Relaxed structures: RuPtAgAl

One point defect at a time was put into RuPtAgAl: Al-on-Ag antisite; Pt vacancy; Ru-on-Pt antisite. The perfect cell has 32 atoms. Its lattice was held, and the atoms relaxed.

RuPtAgAl (F-43m), relaxed in r2SCAN (VASP):
{"group": "F-43m", "cell": {"a": 6.19}, "sites": [["Ag", "4b", 0, 0, 0.5], ["Al", "4a", 0, 0, 0], ["Pt", "4c", 0.25, 0.25, 0.25], ["Ru", "4d", 0.25, 0.25, 0.75]]}

A neutral Al-on-Ag antisite in RuPtAgAl (F-43m), 32-atom cell, relaxed in r2SCAN (VASP):
{"group": "F-43m", "cell": {"a": 12.38}, "sites": [["Ag", "4c", 0.25, 0.25, 0.25], ["Ag", "24f", 0, 0, 0.2511], ["Al", "4a", 0, 0, 0], ["Al", "4b", 0, 0, 0.5], ["Al", "4d", 0.25, 0.25, 0.75], ["Al", "24g", 0.0022, 0.25, 0.25], ["Pt", "16e", 0.1244, 0.1244, 0.1244], ["Pt", "16e", 0.1316, 0.1316, 0.6316], ["Ru", "16e", 0.124, 0.124, 0.376], ["Ru", "16e", 0.1285, 0.1285, 0.8715]]}

A neutral Al-on-Ag antisite in RuPtAgAl (F-43m), 32-atom cell, relaxed in PBEsol (VASP):
{"group": "F-43m", "cell": {"a": 12.312}, "sites": [["Ag", "4a", 0, 0, 0], ["Ag", "24g", 0.0011, 0.25, 0.75], ["Al", "4b", 0, 0, 0.5], ["Al", "4c", 0.25, 0.25, 0.25], ["Al", "4d", 0.25, 0.25, 0.75], ["Al", "24f", 0, 0, 0.2474], ["Pt", "16e", 0.1187, 0.1187, 0.6187], ["Pt", "16e", 0.1255, 0.1255, 0.1255], ["Ru", "16e", 0.122, 0.122, 0.378], ["Ru", "16e", 0.1261, 0.1261, 0.8739]]}

A neutral Pt vacancy in RuPtAgAl (F-43m), 32-atom cell, relaxed in r2SCAN (VASP):
{"group": "F-43m", "cell": {"a": 12.38}, "sites": [["Ag", "16e", 0.1086, 0.1086, 0.6086], ["Ag", "16e", 0.1268, 0.1268, 0.1268], ["Al", "16e", 0.1275, 0.1275, 0.8725], ["Al", "16e", 0.1277, 0.1277, 0.3723], ["Pt", "4a", 0, 0, 0], ["Pt", "24g", 0.0077, 0.25, 0.75], ["Ru", "4c", 0.25, 0.25, 0.25], ["Ru", "4d", 0.25, 0.25, 0.75], ["Ru", "24f", 0, 0, 0.2419]]}

A neutral Pt vacancy in RuPtAgAl (F-43m), 32-atom cell, relaxed in PBEsol (VASP):
{"group": "F-43m", "cell": {"a": 12.312}, "sites": [["Ag", "16e", 0.1102, 0.1102, 0.3898], ["Ag", "16e", 0.1268, 0.1268, 0.8732], ["Al", "16e", 0.1263, 0.1263, 0.6263], ["Al", "16e", 0.1273, 0.1273, 0.1273], ["Pt", "4a", 0, 0, 0], ["Pt", "24g", 0.007, 0.25, 0.25], ["Ru", "4c", 0.25, 0.25, 0.25], ["Ru", "4d", 0.25, 0.25, 0.75], ["Ru", "24f", 0, 0, 0.2422]]}

A neutral Ru-on-Pt antisite in RuPtAgAl (F-43m), 32-atom cell, relaxed in r2SCAN (VASP):
{"group": "F-43m", "cell": {"a": 12.38}, "sites": [["Ag", "16e", 0.1246, 0.1246, 0.6246], ["Ag", "16e", 0.1248, 0.1248, 0.1248], ["Al", "16e", 0.1246, 0.1246, 0.3754], ["Al", "16e", 0.1248, 0.1248, 0.8752], ["Pt", "4b", 0, 0, 0.5], ["Pt", "24g", 0, 0.25, 0.75], ["Ru", "4a", 0, 0, 0], ["Ru", "4c", 0.25, 0.25, 0.25], ["Ru", "4d", 0.25, 0.25, 0.75], ["Ru", "24f", 0, 0, 0.2481]]}

A neutral Ru-on-Pt antisite in RuPtAgAl (F-43m), 32-atom cell, relaxed in PBEsol (VASP):
{"group": "F-43m", "cell": {"a": 12.312}, "sites": [["Ag", "16e", 0.1246, 0.1246, 0.8754], ["Ag", "16e", 0.1248, 0.1248, 0.3752], ["Al", "16e", 0.1245, 0.1245, 0.1245], ["Al", "16e", 0.1251, 0.1251, 0.6251], ["Pt", "4a", 0, 0, 0], ["Pt", "24g", 0, 0.25, 0.25], ["Ru", "4b", 0, 0, 0.5], ["Ru", "4c", 0.25, 0.25, 0.25], ["Ru", "4d", 0.25, 0.25, 0.75], ["Ru", "24f", 0, 0, 0.2522]]}
